Relaxed structures: Si2GeSn

The amount of Pb in strained Si2GeSn was varied, by putting it in place of one Sn atom in cells of 32 and 16 atoms. In each cell the atoms and the lattice normal to the strained plane relaxed.

Pb substituting for Sn in Si2GeSn (P-4m2), under +2.4% of biaxial strain in the (001) plane, 12.5% Pb, relaxed in LDA (VASP):
{"group": "I-42m", "cell": {"a": 11.722, "c": 11.297}, "sites": [["Ge", "16j", 0.0002, 0.2506, 0.2508], ["Pb", "2a", 0, 0, 0], ["Si", "8i", 0.1247, 0.1247, 0.6342], ["Si", "8i", 0.1273, 0.1273, 0.1368], ["Si", "16j", 0.1245, 0.3749, 0.8661], ["Sn", "2b", 0, 0, 0.5], ["Sn", "4c", 0, 0.5, 0], ["Sn", "8i", 0.2495, 0.2495, 0.5]]}

Pb substituting for Sn in Si2GeSn (P-4m2), under +2.4% of biaxial strain in the (001) plane, 25% Pb, relaxed in LDA (VASP):
{"group": "I-4m2", "cell": {"a": 8.289, "c": 11.34}, "sites": [["Ge", "8h", 0.2499, 0.2501, 0.75], ["Pb", "2a", 0, 0, 0], ["Si", "8i", 0, 0.25, 0.634], ["Si", "8i", 0, 0.2531, 0.1362], ["Sn", "2b", 0, 0, 0.5], ["Sn", "4f", 0, 0.5, 0.0003]]}
